Relaxed structures: GeSi7

Biaxial strain was applied to GeSi7 in the (0001) plane. Positive strain is tensile. Indices refer to the conventional cell of the ordered crystal (R-3m). On the cubic axes of the simpler crystal in which Si and Ge aren't told apart, (0001) is of the type {111}. The atoms and the rest of the lattice relaxed, so that the only stress is the imposed one.

GeSi7 (R-3m), relaxed in vdW-DF3-opt2 (Quantum ESPRESSO):
{"group": "R-3m", "cell": {"a": 4.951, "c": 25.128}, "sites": [["Ge", "3b", 0, 0, 0.5], ["Si", "3a", 0, 0, 0], ["Si", "18h", 0.0005, 0.5002, 0.2527]]}

GeSi7 (R-3m), relaxed in HSE06 (VASP):
{"group": "R-3m", "cell": {"a": 4.909, "c": 24.874}, "sites": [["Ge", "3b", 0, 0, 0.5], ["Si", "3a", 0, 0, 0], ["Si", "18h", 0, 0.5, 0.7473]]}

GeSi7 (R-3m), relaxed in LDA (SIESTA):
{"group": "R-3m", "cell": {"a": 4.901, "c": 24.856}, "sites": [["Ge", "3b", 0, 0, 0.5], ["Si", "3a", 0, 0, 0], ["Si", "18h", 0.0005, 0.5002, 0.2526]]}

GeSi7 (R-3m), +0.8% biaxial strain in the (0001) plane, relaxed in r2SCAN (VASP):
{"group": "R-3m", "cell": {"a": 4.943, "c": 24.761}, "sites": [["Ge", "3b", 0, 0, 0.5], ["Si", "3a", 0, 0, 0], ["Si", "18h", 0.0002, 0.5001, 0.2527]]}

GeSi7 (R-3m), +0.8% biaxial strain in the (0001) plane, relaxed in PBEsol (VASP):
{"group": "R-3m", "cell": {"a": 4.953, "c": 24.826}, "sites": [["Ge", "3b", 0, 0, 0.5], ["Si", "3a", 0, 0, 0], ["Si", "18h", 0.0004, 0.5002, 0.2527]]}

GeSi7 (R-3m), +0.8% biaxial strain in the (0001) plane, relaxed in vdW-DF3-opt2 (Quantum ESPRESSO):
{"group": "R-3m", "cell": {"a": 4.99, "c": 25.045}, "sites": [["Ge", "3b", 0, 0, 0.5], ["Si", "3a", 0, 0, 0], ["Si", "18h", 0.0005, 0.5002, 0.2527]]}

GeSi7 (R-3m), +0.8% biaxial strain in the (0001) plane, relaxed in HSE06 (VASP):
{"group": "R-3m", "cell": {"a": 4.949, "c": 24.792}, "sites": [["Ge", "3b", 0, 0, 0.5], ["Si", "3a", 0, 0, 0], ["Si", "18h", 0, 0.5, 0.2527]]}

GeSi7 (R-3m), +0.8% biaxial strain in the (0001) plane, relaxed in LDA (SIESTA):
{"group": "R-3m", "cell": {"a": 4.939, "c": 24.775}, "sites": [["Ge", "3b", 0, 0, 0.5], ["Si", "3a", 0, 0, 0], ["Si", "18h", 0.0005, 0.5003, 0.2526]]}

GeSi7 (R-3m), +1.6% biaxial strain in the (0001) plane, relaxed in r2SCAN (VASP):
{"group": "R-3m", "cell": {"a": 4.982, "c": 24.681}, "sites": [["Ge", "3b", 0, 0, 0.5], ["Si", "3a", 0, 0, 0], ["Si", "18h", 0.0001, 0.5001, 0.2527]]}

GeSi7 (R-3m), +1.6% biaxial strain in the (0001) plane, relaxed in PBEsol (VASP):
{"group": "R-3m", "cell": {"a": 4.993, "c": 24.741}, "sites": [["Ge", "3b", 0, 0, 0.5], ["Si", "3a", 0, 0, 0], ["Si", "18h", 0.0003, 0.5002, 0.2527]]}

GeSi7 (R-3m), +1.6% biaxial strain in the (0001) plane, relaxed in vdW-DF3-opt2 (Quantum ESPRESSO):
{"group": "R-3m", "cell": {"a": 5.029, "c": 24.959}, "sites": [["Ge", "3b", 0, 0, 0.5], ["Si", "3a", 0, 0, 0], ["Si", "18h", 0.0005, 0.5002, 0.2527]]}

GeSi7 (R-3m), +1.6% biaxial strain in the (0001) plane, relaxed in HSE06 (VASP):
{"group": "R-3m", "cell": {"a": 4.988, "c": 24.705}, "sites": [["Ge", "3b", 0, 0, 0.5], ["Si", "3a", 0, 0, 0], ["Si", "18h", 0.0001, 0.5001, 0.2528]]}

GeSi7 (R-3m), +1.6% biaxial strain in the (0001) plane, relaxed in LDA (SIESTA):
{"group": "R-3m", "cell": {"a": 4.979, "c": 24.692}, "sites": [["Ge", "3b", 0, 0, 0.5], ["Si", "3a", 0, 0, 0], ["Si", "18h", 0.0005, 0.5003, 0.2526]]}

GeSi7 (R-3m), +2.4% biaxial strain in the (0001) plane, relaxed in r2SCAN (VASP):
{"group": "R-3m", "cell": {"a": 5.022, "c": 24.598}, "sites": [["Ge", "3b", 0, 0, 0.5], ["Si", "3a", 0, 0, 0], ["Si", "18h", 0.0001, 0.5, 0.2526]]}

GeSi7 (R-3m), +2.4% biaxial strain in the (0001) plane, relaxed in PBEsol (VASP):
{"group": "R-3m", "cell": {"a": 5.032, "c": 24.655}, "sites": [["Ge", "3b", 0, 0, 0.5], ["Si", "3a", 0, 0, 0], ["Si", "18h", 0.0003, 0.5001, 0.2527]]}

GeSi7 (R-3m), +2.4% biaxial strain in the (0001) plane, relaxed in vdW-DF3-opt2 (Quantum ESPRESSO):
{"group": "R-3m", "cell": {"a": 5.069, "c": 24.87}, "sites": [["Ge", "3b", 0, 0, 0.5], ["Si", "3a", 0, 0, 0], ["Si", "18h", 0.0004, 0.5002, 0.2527]]}

GeSi7 (R-3m), +2.4% biaxial strain in the (0001) plane, relaxed in HSE06 (VASP):
{"group": "R-3m", "cell": {"a": 5.027, "c": 24.596}, "sites": [["Ge", "3b", 0, 0, 0.5], ["Si", "3a", 0, 0, 0], ["Si", "18h", 0.0005, 0.5002, 0.2529]]}

GeSi7 (R-3m), +2.4% biaxial strain in the (0001) plane, relaxed in LDA (SIESTA):
{"group": "R-3m", "cell": {"a": 5.018, "c": 24.607}, "sites": [["Ge", "3b", 0, 0, 0.5], ["Si", "3a", 0, 0, 0], ["Si", "18h", 0.0005, 0.5003, 0.2526]]}

GeSi7 (R-3m), +2.4% biaxial strain in the (0001) plane, other dimensions held, relaxed in r2SCAN (VASP):
{"group": "R-3m", "cell": {"a": 5.022, "c": 24.844}, "sites": [["Ge", "3b", 0, 0, 0.5], ["Si", "3a", 0, 0, 0], ["Si", "18h", 0.0001, 0.5001, 0.2527]]}

GeSi7 (R-3m), +2.4% biaxial strain in the (0001) plane, other dimensions held, relaxed in PBEsol (VASP):
{"group": "R-3m", "cell": {"a": 5.032, "c": 24.909}, "sites": [["Ge", "3b", 0, 0, 0.5], ["Si", "3a", 0, 0, 0], ["Si", "18h", 0.0003, 0.5002, 0.2527]]}

GeSi7 (R-3m), +2.4% biaxial strain in the (0001) plane, other dimensions held, relaxed in vdW-DF3-opt2 (Quantum ESPRESSO):
{"group": "R-3m", "cell": {"a": 5.069, "c": 25.131}, "sites": [["Ge", "3b", 0, 0, 0.5], ["Si", "3a", 0, 0, 0], ["Si", "18h", 0.0005, 0.5002, 0.2528]]}

GeSi7 (R-3m), +2.4% biaxial strain in the (0001) plane, other dimensions held, relaxed in HSE06 (VASP):
{"group": "R-3m", "cell": {"a": 5.027, "c": 24.876}, "sites": [["Ge", "3b", 0, 0, 0.5], ["Si", "3a", 0, 0, 0], ["Si", "18h", 0.0002, 0.5001, 0.2529]]}

GeSi7 (R-3m), +2.4% biaxial strain in the (0001) plane, other dimensions held, relaxed in LDA (SIESTA):
{"group": "R-3m", "cell": {"a": 5.018, "c": 24.859}, "sites": [["Ge", "3b", 0, 0, 0.5], ["Si", "3a", 0, 0, 0], ["Si", "18h", 0.0005, 0.5003, 0.2527]]}
